Relaxed structures: LaFe4Cu3O12

One point defect at a time was put into LaFe4Cu3O12: O vacancy; Cu vacancy; La-on-Cu antisite. The perfect cell has 40 atoms. Its lattice was held, and the atoms relaxed.

LaFe4Cu3O12 (Im-3), spin-polarized, relaxed in r2SCAN (doubtful):
{"group": "Im-3", "cell": {"a": 7.343}, "sites": [["Cu", "6b", 0, 0, 0.5], ["Fe", "8c", 0.25, 0.25, 0.25], ["La", "2a", 0, 0, 0], ["O", "24g", 0, 0.3055, 0.1785]]}

LaFe4Cu3O12 (Im-3), spin-polarized, relaxed in PBEsol (doubtful):
{"group": "Im-3", "cell": {"a": 7.202}, "sites": [["Cu", "6b", 0, 0, 0.5], ["Fe", "8c", 0.25, 0.25, 0.25], ["La", "2a", 0, 0, 0], ["O", "24g", 0, 0.3058, 0.1808]]}

A neutral O vacancy in LaFe4Cu3O12 (Im-3), 40-atom cell, spin-polarized, relaxed in r2SCAN (doubtful):
39
Lattice="0 -7.3427 0 0 0 7.3427 -7.3427 0 0" pbc="T T T"
O -5.082 -6.053 0
Cu -3.707 -3.759 0
Cu -0.087 -3.667 0
O -5.159 -1.345 0
O -2.251 -1.137 0
La -7.301 -0.027 0
Cu -3.766 -0.037 0
O -0.101 -5.127 1.266
O -0.047 -2.245 1.304
O -2.382 -3.787 1.391
O -4.997 -3.709 1.429
Fe -5.522 -5.512 1.843
Fe -5.515 -1.857 1.84
Fe -1.842 -1.832 1.827
Fe -1.8 -5.491 1.942
O -6.025 -7.328 2.246
O -1.289 -7.246 2.229
O -3.561 -5.956 2.335
O -3.65 -1.458 2.362
Cu -7.321 -7.303 3.671
O -5.896 -4.96 3.671
O -1.358 -4.845 3.671
La -3.671 -3.663 3.671
Cu -7.298 -3.6 3.671
O -5.888 -2.348 3.671
O -1.409 -2.31 3.671
Cu -3.613 -0.037 3.671
O -3.561 -5.956 5.008
O -3.65 -1.458 4.981
O -6.025 -7.328 5.097
O -1.289 -7.246 5.114
Fe -1.8 -5.491 5.401
Fe -5.522 -5.512 5.5
Fe -5.515 -1.857 5.503
Fe -1.842 -1.832 5.516
O -4.997 -3.709 5.914
O -2.382 -3.787 5.952
O -0.047 -2.245 6.039
O -0.101 -5.127 6.077

A neutral O vacancy in LaFe4Cu3O12 (Im-3), 40-atom cell, spin-polarized, relaxed in PBEsol (doubtful):
39
Lattice="0 -7.202 0 0 0 7.202 -7.202 0 0" pbc="T T T"
Cu -3.547 -7.138 0
O -4.951 -5.882 0
Cu -3.62 -3.627 0
Cu -0.026 -3.611 0
O -5.028 -1.321 0
O -2.165 -1.189 0
La -7.162 -0.021 0
O -0.04 -5.031 1.283
O -0.017 -2.208 1.308
O -4.925 -3.613 1.406
O -2.304 -3.634 1.375
Fe -5.414 -5.405 1.803
Fe -5.404 -1.805 1.793
Fe -1.801 -1.798 1.798
Fe -1.797 -5.398 1.852
O -5.893 -7.198 2.198
O -1.308 -7.192 2.179
O -3.588 -5.813 2.269
O -3.597 -1.416 2.291
O -5.795 -4.905 3.601
O -1.366 -4.868 3.601
Cu -7.185 -3.579 3.601
La -3.612 -3.598 3.601
O -5.79 -2.286 3.601
O -1.404 -2.284 3.601
Cu -3.607 -0.012 3.601
Cu -0.001 -0.006 3.601
O -3.588 -5.813 4.933
O -3.597 -1.416 4.911
O -5.893 -7.198 5.004
O -1.308 -7.192 5.023
Fe -1.797 -5.398 5.35
Fe -5.414 -5.405 5.399
Fe -5.404 -1.805 5.409
Fe -1.801 -1.798 5.404
O -4.925 -3.613 5.796
O -2.304 -3.634 5.827
O -0.04 -5.031 5.919
O -0.017 -2.208 5.894

A neutral Cu vacancy in LaFe4Cu3O12 (Im-3), 40-atom cell, spin-polarized, relaxed in r2SCAN (doubtful):
{"group": "Pmmm", "cell": {"a": 7.343, "b": 7.343, "c": 7.343}, "sites": [["Cu", "1b", 0.5, 0, 0], ["Cu", "1c", 0, 0, 0.5], ["Cu", "1d", 0.5, 0, 0.5], ["Cu", "1f", 0.5, 0.5, 0], ["Cu", "1g", 0, 0.5, 0.5], ["Fe", "8A", 0.2453, 0.2521, 0.2485], ["La", "1a", 0, 0, 0], ["La", "1h", 0.5, 0.5, 0.5], ["O", "4u", 0, 0.2864, 0.1942], ["O", "4v", 0.5, 0.1968, 0.3191], ["O", "4w", 0.1837, 0, 0.3079], ["O", "4x", 0.3195, 0.5, 0.1957], ["O", "4y", 0.3039, 0.1797, 0], ["O", "4z", 0.1955, 0.322, 0.5]]}

A neutral Cu vacancy in LaFe4Cu3O12 (Im-3), 40-atom cell, spin-polarized, relaxed in PBEsol:
{"group": "Pmmm", "cell": {"a": 7.202, "b": 7.202, "c": 7.202}, "sites": [["Cu", "1b", 0.5, 0, 0], ["Cu", "1c", 0, 0, 0.5], ["Cu", "1d", 0.5, 0, 0.5], ["Cu", "1f", 0.5, 0.5, 0], ["Cu", "1g", 0, 0.5, 0.5], ["Fe", "8A", 0.2441, 0.252, 0.2483], ["La", "1a", 0, 0, 0], ["La", "1h", 0.5, 0.5, 0.5], ["O", "4u", 0, 0.2918, 0.1903], ["O", "4v", 0.5, 0.196, 0.3183], ["O", "4w", 0.1835, 0, 0.3085], ["O", "4x", 0.318, 0.5, 0.1948], ["O", "4y", 0.3046, 0.1812, 0], ["O", "4z", 0.1937, 0.3209, 0.5]]}

A neutral La-on-Cu antisite in LaFe4Cu3O12 (Im-3), 40-atom cell, spin-polarized, relaxed in r2SCAN (doubtful):
{"group": "Pmmm", "cell": {"a": 7.343, "b": 7.343, "c": 7.343}, "sites": [["Cu", "1b", 0.5, 0, 0], ["Cu", "1c", 0, 0, 0.5], ["Cu", "1d", 0.5, 0, 0.5], ["Cu", "1f", 0.5, 0.5, 0], ["Cu", "1g", 0, 0.5, 0.5], ["Fe", "8A", 0.2542, 0.2427, 0.2565], ["La", "1a", 0, 0, 0], ["La", "1e", 0, 0.5, 0], ["La", "1h", 0.5, 0.5, 0.5], ["O", "4u", 0, 0.2693, 0.2047], ["O", "4v", 0.5, 0.1952, 0.323], ["O", "4w", 0.1875, 0, 0.3157], ["O", "4x", 0.3119, 0.5, 0.1902], ["O", "4y", 0.3029, 0.1785, 0], ["O", "4z", 0.1989, 0.3253, 0.5]]}

A neutral La-on-Cu antisite in LaFe4Cu3O12 (Im-3), 40-atom cell, spin-polarized, relaxed in PBEsol (doubtful):
{"group": "Pmmm", "cell": {"a": 7.202, "b": 7.202, "c": 7.202}, "sites": [["Cu", "1b", 0.5, 0, 0], ["Cu", "1c", 0, 0, 0.5], ["Cu", "1d", 0.5, 0, 0.5], ["Cu", "1f", 0.5, 0.5, 0], ["Cu", "1g", 0, 0.5, 0.5], ["Fe", "8A", 0.2543, 0.2429, 0.2567], ["La", "1a", 0, 0, 0], ["La", "1e", 0, 0.5, 0], ["La", "1h", 0.5, 0.5, 0.5], ["O", "4u", 0, 0.2691, 0.2087], ["O", "4v", 0.5, 0.196, 0.3186], ["O", "4w", 0.1909, 0, 0.3146], ["O", "4x", 0.3102, 0.5, 0.1917], ["O", "4y", 0.3031, 0.1811, 0], ["O", "4z", 0.2007, 0.3212, 0.5]]}
